Relaxed structures: Al3PAs2

In Al3PAs2, every P atom was replaced by N or Sb. Each began in the structure of Al3PAs2, and the atoms and the lattice relaxed within its symmetry.

Al3PAs2 (P-3m1), relaxed in rVV10 (Quantum ESPRESSO):
{"group": "P-3m1", "cell": {"a": 3.71, "c": 9.299}, "sites": [["Al", "1b", 0, 0, 0.5], ["Al", "2d", "1/3", "2/3", 0.1533], ["As", "2d", "1/3", "2/3", 0.6697], ["P", "1a", 0, 0, 0]]}

Al3PAs2 (P-3m1), relaxed in OFR2 (VASP):
{"group": "P-3m1", "cell": {"a": 3.647, "c": 9.058}, "sites": [["Al", "1b", 0, 0, 0.5], ["Al", "2d", "1/3", "2/3", 0.1563], ["As", "2d", "1/3", "2/3", 0.6695], ["P", "1a", 0, 0, 0]]}

Al3PAs2 (P-3m1), relaxed in LAK (VASP):
{"group": "P-3m1", "cell": {"a": 3.657, "c": 9.109}, "sites": [["Al", "1b", 0, 0, 0.5], ["Al", "2d", "1/3", "2/3", 0.1551], ["As", "2d", "1/3", "2/3", 0.6697], ["P", "1a", 0, 0, 0]]}

Al3NAs2 (P-3m1), unstable to distortion according to a learned potential, relaxed in PBEsol (VASP):
{"group": "P-3m1", "cell": {"a": 3.368, "c": 8.897}, "sites": [["Al", "1b", 0, 0, 0.5], ["Al", "2d", "1/3", "2/3", 0.1264], ["As", "2d", "1/3", "2/3", 0.6834], ["N", "1a", 0, 0, 0]]}

Al3NAs2 (P-3m1), unstable to distortion according to a learned potential, relaxed in rVV10 (Quantum ESPRESSO):
{"group": "P-3m1", "cell": {"a": 3.441, "c": 9.047}, "sites": [["Al", "1b", 0, 0, 0.5], ["Al", "2d", "1/3", "2/3", 0.1262], ["As", "2d", "1/3", "2/3", 0.6829], ["N", "1a", 0, 0, 0]]}

Al3NAs2 (P-3m1), unstable to distortion according to a learned potential, relaxed in OFR2 (VASP):
{"group": "P-3m1", "cell": {"a": 3.385, "c": 8.821}, "sites": [["Al", "1b", 0, 0, 0.5], ["Al", "2d", "1/3", "2/3", 0.1278], ["As", "2d", "1/3", "2/3", 0.6833], ["N", "1a", 0, 0, 0]]}

Al3NAs2 (P-3m1), unstable to distortion according to a learned potential, relaxed in HSE06 (VASP):
{"group": "P-3m1", "cell": {"a": 3.384, "c": 8.761}, "sites": [["Al", "1b", 0, 0, 0.5], ["Al", "2d", "1/3", "2/3", 0.1289], ["As", "2d", "1/3", "2/3", 0.6833], ["N", "1a", 0, 0, 0]]}

Al3SbAs2 (P-3m1), relaxed in rVV10 (Quantum ESPRESSO):
{"group": "P-3m1", "cell": {"a": 3.841, "c": 9.926}, "sites": [["Al", "1b", 0, 0, 0.5], ["Al", "2d", "1/3", "2/3", 0.1986], ["As", "2d", "1/3", "2/3", 0.6596], ["Sb", "1a", 0, 0, 0]]}

Al3SbAs2 (P-3m1), relaxed in LAK (VASP):
{"group": "P-3m1", "cell": {"a": 3.792, "c": 9.817}, "sites": [["Al", "1b", 0, 0, 0.5], ["Al", "2d", "1/3", "2/3", 0.1998], ["As", "2d", "1/3", "2/3", 0.6586], ["Sb", "1a", 0, 0, 0]]}

Al3SbAs2 (P-3m1), relaxed in HSE06 (VASP):
{"group": "P-3m1", "cell": {"a": 3.754, "c": 9.713}, "sites": [["Al", "1b", 0, 0, 0.5], ["Al", "2d", "1/3", "2/3", 0.1981], ["As", "2d", "1/3", "2/3", 0.6586], ["Sb", "1a", 0, 0, 0]]}
